Relaxed structures: ZnTe

In ZnTe, one Zn atom in 12 (site 1 of 2) was replaced by Ga, Cd or In. All runs used one cell of 24 atoms, in which the atoms and the lattice relaxed.

ZnTe (Pmmn), relaxed in PBEsol (VASP):
{"group": "Pmmn", "origin": 2, "cell": {"a": 4.288, "b": 13.203, "c": 6.463}, "sites": [["Te", "2b", 0.25, 0.75, 0.153], ["Te", "4e", 0.25, 0.0954, 0.3358], ["Zn", "2a", 0.25, 0.25, 0.0774], ["Zn", "4e", 0.25, 0.6066, 0.4292]]}

Ga substituting for Zn (site 1 of 2) in ZnTe (Pmmn), 1 in 12, relaxed in PBEsol (VASP):
{"group": "Amm2", "cell": {"a": 13.368, "b": 8.585, "c": 12.846}, "sites": [["Ga", "2b", 0.5, 0, 0.2108], ["Te", "2a", 0, 0, 0.1649], ["Te", "2a", 0, 0, 0.6709], ["Te", "4c", 0.3306, 0, 0.0916], ["Te", "4c", 0.3428, 0, 0.5868], ["Te", "4e", 0.5, 0.2425, 0.8368], ["Te", "8f", 0.1554, 0.2467, 0.4113], ["Zn", "2b", 0.5, 0, 0.7127], ["Zn", "4c", 0.1373, 0, 0.0234], ["Zn", "4c", 0.1419, 0, 0.5321], ["Zn", "4d", 0, 0.246, 0.2834], ["Zn", "8f", 0.3536, 0.2467, 0.9717]]}

Cd substituting for Zn (site 1 of 2) in ZnTe (Pmmn), 1 in 12, relaxed in PBEsol (VASP):
{"group": "Amm2", "cell": {"a": 13.277, "b": 8.626, "c": 13.037}, "sites": [["Cd", "2b", 0.5, 0, 0.2167], ["Te", "2a", 0, 0, 0.1721], ["Te", "2a", 0, 0, 0.6734], ["Te", "4c", 0.3366, 0, 0.0817], ["Te", "4c", 0.3451, 0, 0.5798], ["Te", "4e", 0.5, 0.2358, 0.834], ["Te", "8f", 0.1524, 0.2486, 0.4173], ["Zn", "2b", 0.5, 0, 0.708], ["Zn", "4c", 0.139, 0, 0.0318], ["Zn", "4c", 0.1424, 0, 0.5352], ["Zn", "4d", 0, 0.2488, 0.2867], ["Zn", "8f", 0.353, 0.2473, 0.9655]]}

In substituting for Zn (site 1 of 2) in ZnTe (Pmmn), 1 in 12, spin-polarized, relaxed in PBEsol (VASP):
{"group": "Amm2", "cell": {"a": 13.474, "b": 8.61, "c": 12.877}, "sites": [["In", "2b", 0.5, 0, 0.2149], ["Te", "2a", 0, 0, 0.1616], ["Te", "2a", 0, 0, 0.6689], ["Te", "4c", 0.3196, 0, 0.094], ["Te", "4c", 0.3416, 0, 0.5876], ["Te", "4e", 0.5, 0.23, 0.8462], ["Te", "8f", 0.1544, 0.2453, 0.4082], ["Zn", "2b", 0.5, 0, 0.7116], ["Zn", "4c", 0.1327, 0, 0.0173], ["Zn", "4c", 0.1405, 0, 0.5296], ["Zn", "4d", 0, 0.2448, 0.2802], ["Zn", "8f", 0.3502, 0.244, 0.9751]]}
